Relaxed structures: Ga3AlP3As

In Ga3AlP3As, every Ga atom was replaced by B or In. Each began in the structure of Ga3AlP3As, and the atoms and the lattice relaxed within its symmetry.

Ga3AlP3As (P3m1), relaxed in PBEsol (VASP):
{"group": "P3m1", "cell": {"a": 3.879, "c": 12.777}, "sites": [["Al", "1a", 0, 0, 0.5022], ["As", "1b", "1/3", "2/3", 0.0633], ["Ga", "1a", 0, 0, 0.9942], ["Ga", "1b", "1/3", "2/3", 0.2551], ["Ga", "1b", "1/3", "2/3", 0.7485], ["P", "1a", 0, 0, 0.316], ["P", "1a", 0, 0, 0.8095], ["P", "1b", "1/3", "2/3", 0.5632]]}

In3AlP3As (P3m1), relaxed in PBEsol (VASP):
{"group": "P3m1", "cell": {"a": 4.109, "c": 13.535}, "sites": [["Al", "1a", 0, 0, 0.5021], ["As", "1b", "1/3", "2/3", 0.0679], ["In", "1a", 0, 0, 0.994], ["In", "1b", "1/3", "2/3", 0.2617], ["In", "1b", "1/3", "2/3", 0.7411], ["P", "1a", 0, 0, 0.3268], ["P", "1a", 0, 0, 0.8064], ["P", "1b", "1/3", "2/3", 0.552]]}

In3AlP3As (P3m1), held on the lattice of Ga3AlP3As, relaxed in PBEsol (VASP):
{"group": "P3m1", "cell": {"a": 3.879, "c": 12.776}, "sites": [["Al", "1a", 0, 0, 0.5053], ["As", "1b", "1/3", "2/3", 0.0696], ["In", "1a", 0, 0, 0.9923], ["In", "1b", "1/3", "2/3", 0.2622], ["In", "1b", "1/3", "2/3", 0.7387], ["P", "1a", 0, 0, 0.3289], ["P", "1a", 0, 0, 0.8054], ["P", "1b", "1/3", "2/3", 0.5495]]}
